Relaxed structures: MgZr2Mo

Films of MgZr2Mo with (110) faces were cut to different thicknesses. Each has the bulk's composition, and bare surfaces. The in-plane lattice was held at the bulk's, and all atoms relaxed.

MgZr2Mo (P4/mmm), relaxed in r2SCAN+SOC:
{"group": "P4/mmm", "cell": {"a": 3.438, "c": 6.986}, "sites": [["Mg", "1a", 0, 0, 0], ["Mo", "1b", 0, 0, 0.5], ["Zr", "2h", 0.5, 0.5, 0.2817]]}

The (110) surface of MgZr2Mo (P4/mmm), 4.8 Å film, relaxed in r2SCAN:
8
Lattice="6.9823 0 0 0 4.8622 0 0 0 15.4029" pbc="T T F"
Zr 2.018 0 6.544
Zr 4.964 0 6.544
Mg 0 2.431 6.555
Mo 3.491 2.431 6.678
Mo 3.491 0 8.725
Mg 0 0 8.848
Zr 2.018 2.431 8.859
Zr 4.964 2.431 8.859

The (110) surface of MgZr2Mo (P4/mmm), 4.8 Å film, relaxed in PBEsol:
8
Lattice="6.881 0 0 0 4.8131 0 0 0 15.4029" pbc="T T F"
Mg 0 2.407 6.496
Zr 1.97 0 6.568
Zr 4.911 0 6.568
Mo 3.44 2.407 6.687
Mo 3.44 0 8.716
Zr 1.97 2.407 8.835
Zr 4.911 2.407 8.835
Mg 0 0 8.907

The (110) surface of MgZr2Mo (P4/mmm), 4.8 Å film, relaxed in r2SCAN+SOC:
8
Lattice="6.986 0 0 0 4.8618 0 0 0 15.4029" pbc="T T F"
Zr 2.02 0 6.544
Zr 4.966 0 6.544
Mg 0 2.431 6.557
Mo 3.493 2.431 6.677
Mo 3.493 0 8.725
Mg 0 0 8.846
Zr 2.02 2.431 8.859
Zr 4.966 2.431 8.859

The (110) surface of MgZr2Mo (P4/mmm), 7.2 Å film, relaxed in r2SCAN:
12
Lattice="6.9823 0 0 0 4.8622 0 0 0 17.8058" pbc="T T F"
Zr 2.049 0 6.518
Zr 4.934 0 6.518
Mg 0 2.431 6.46
Mo 3.491 2.431 6.675
Mg 0 0 8.903
Mo 3.491 0 8.903
Zr 1.948 2.431 8.903
Zr 5.035 2.431 8.903
Mo 3.491 2.431 11.13
Zr 2.049 0 11.288
Zr 4.934 0 11.288
Mg 0 2.431 11.346

The (110) surface of MgZr2Mo (P4/mmm), 7.2 Å film, relaxed in PBEsol:
12
Lattice="6.881 0 0 0 4.8131 0 0 0 17.8058" pbc="T T F"
Mg 0 2.407 6.435
Zr 2.01 0 6.541
Zr 4.871 0 6.541
Mo 3.44 2.407 6.7
Mg 0 0 8.903
Mo 3.44 0 8.903
Zr 1.902 2.407 8.903
Zr 4.979 2.407 8.903
Mo 3.44 2.407 11.105
Zr 2.01 0 11.265
Zr 4.871 0 11.265
Mg 0 2.407 11.371

The (110) surface of MgZr2Mo (P4/mmm), 7.2 Å film, relaxed in r2SCAN+SOC:
12
Lattice="6.986 0 0 0 4.8618 0 0 0 17.8058" pbc="T T F"
Zr 2.05 0 6.518
Zr 4.936 0 6.518
Mg 0 2.431 6.461
Mo 3.493 2.431 6.675
Mg 0 0 8.903
Mo 3.493 0 8.903
Zr 1.949 2.431 8.903
Zr 5.037 2.431 8.903
Mo 3.493 2.431 11.131
Zr 2.05 0 11.288
Zr 4.936 0 11.288
Mg 0 2.431 11.345

The (110) surface of MgZr2Mo (P4/mmm), 9.6 Å film, relaxed in r2SCAN:
16
Lattice="6.9823 0 0 0 4.8622 0 0 0 20.2087" pbc="T T F"
Mg 0 2.431 6.415
Zr 2.038 0 6.541
Zr 4.945 0 6.541
Mo 3.491 2.431 6.666
Mg 0 0 8.848
Mo 3.491 0 8.907
Zr 1.942 2.431 8.865
Zr 5.041 2.431 8.865
Zr 1.942 0 11.344
Zr 5.041 0 11.344
Mo 3.491 2.431 11.301
Mg 0 2.431 11.361
Mo 3.491 0 13.543
Zr 2.038 2.431 13.668
Zr 4.945 2.431 13.668
Mg 0 0 13.794

The (110) surface of MgZr2Mo (P4/mmm), 9.6 Å film, relaxed in PBEsol:
16
Lattice="6.881 0 0 0 4.8131 0 0 0 20.2087" pbc="T T F"
Mg 0 2.407 6.403
Zr 2.001 0 6.57
Zr 4.88 0 6.57
Mo 3.44 2.407 6.702
Mg 0 0 8.867
Mo 3.44 0 8.922
Zr 1.902 2.407 8.874
Zr 4.979 2.407 8.874
Zr 1.902 0 11.334
Zr 4.979 0 11.334
Mg 0 2.407 11.342
Mo 3.44 2.407 11.287
Mo 3.44 0 13.507
Zr 2.001 2.407 13.638
Zr 4.88 2.407 13.638
Mg 0 0 13.806

The (110) surface of MgZr2Mo (P4/mmm), 9.6 Å film, relaxed in r2SCAN+SOC:
16
Lattice="6.986 0 0 0 4.8618 0 0 0 20.2087" pbc="T T F"
Mg 0 2.431 6.417
Zr 2.039 0 6.541
Zr 4.947 0 6.541
Mo 3.493 2.431 6.665
Mg 0 0 8.848
Mo 3.493 0 8.907
Zr 1.943 2.431 8.865
Zr 5.043 2.431 8.865
Zr 1.943 0 11.344
Zr 5.043 0 11.344
Mo 3.493 2.431 11.301
Mg 0 2.431 11.361
Mo 3.493 0 13.543
Zr 2.039 2.431 13.668
Zr 4.947 2.431 13.668
Mg 0 0 13.792
